Computed properties of SrCuSn2Si (I4mm)

This crystal was modelled from BaPtSn3 (I4mm) by replacing 33.3% of the Sn by Si in an ordered pattern, then replacing Ba by Sr, then replacing Pt by Cu.

Method
The geometry is from r2SCAN (our DFT code, 500 eV cutoff) under symmetry constraints. Values from the hybrid HSE06 (our DFT code), PBEsol (our DFT code) and the machine-learned potential PET-OMat-S follow a separate relaxation.

Computing times, on virtual CPUs of a shared AMD EPYC server
Method | k-points | One run
r2SCAN (our DFT code) | 9×9×9 | 58 s on 1 CPU
PBEsol (our DFT code) | 9×9×9 | 34 s on 1 CPU
r2SCAN+rVV10 (our DFT code) | 9×9×9 | 39 s on 1 CPU
MS1 (VASP) | 9×9×9 | not given
HSE06 (our DFT code) | 7×7×7 | 65 s on 4 CPUs
HSE12s (our DFT code) | 7×7×7 | 72 s on 4 CPUs
PET-OMat-S | n/a | under 1 s on 1 CPU
One run is the wall time to compute the 5-atom cell from scratch, at fixed geometry with those k-points, plus any analysis of its bands, orbitals and charges, which differs between methods.

HSE06 tends to make a metal's bands too wide and its moments too large, so a GGA is often nearer to measurement. The density of states is a broadened average over interpolated bands, and can be 20% or more from the value at the Fermi level itself.

Structure
{"space_group": "I4mm (No. 107)", "abc_angstrom": [4.687, 4.687, 10.467], "angles": [90, 90, 90], "sites": [["Si", "2a", 0, 0, 0.4111], ["Sn", "4b", 0, 0.5, 0.2603], ["Sr", "2a", 0, 0, 0.0061], ["Cu", "2a", 0, 0, 0.6333]]}

Properties
Property | r2SCAN | HSE06 | PBEsol | PET-OMat-S
Formation energy (eV/atom) | −0.290 | −0.263 | −0.338 | −0.283
Volume per atom (Å³) | 23.00 | 23.20 | 22.42 | 23.61
Bulk modulus (GPa) | n/a | 61 | 66 | 56
Density of states at E_F (states/eV per atom) | 0.20 | 0.20 | 0.23 | n/a
Shear modulus (GPa) | n/a | n/a | 30 | 19
Debye temperature from elasticity (K) | n/a | n/a | 260 | 212
Highest phonon at Γ (cm⁻¹) | 319 | n/a | 328 | 310

It has no band gap in r2SCAN. It has none in HSE06 or HSE12s either.

Stability
At 0 K, r2SCAN finds no imaginary vibration at the zone centre.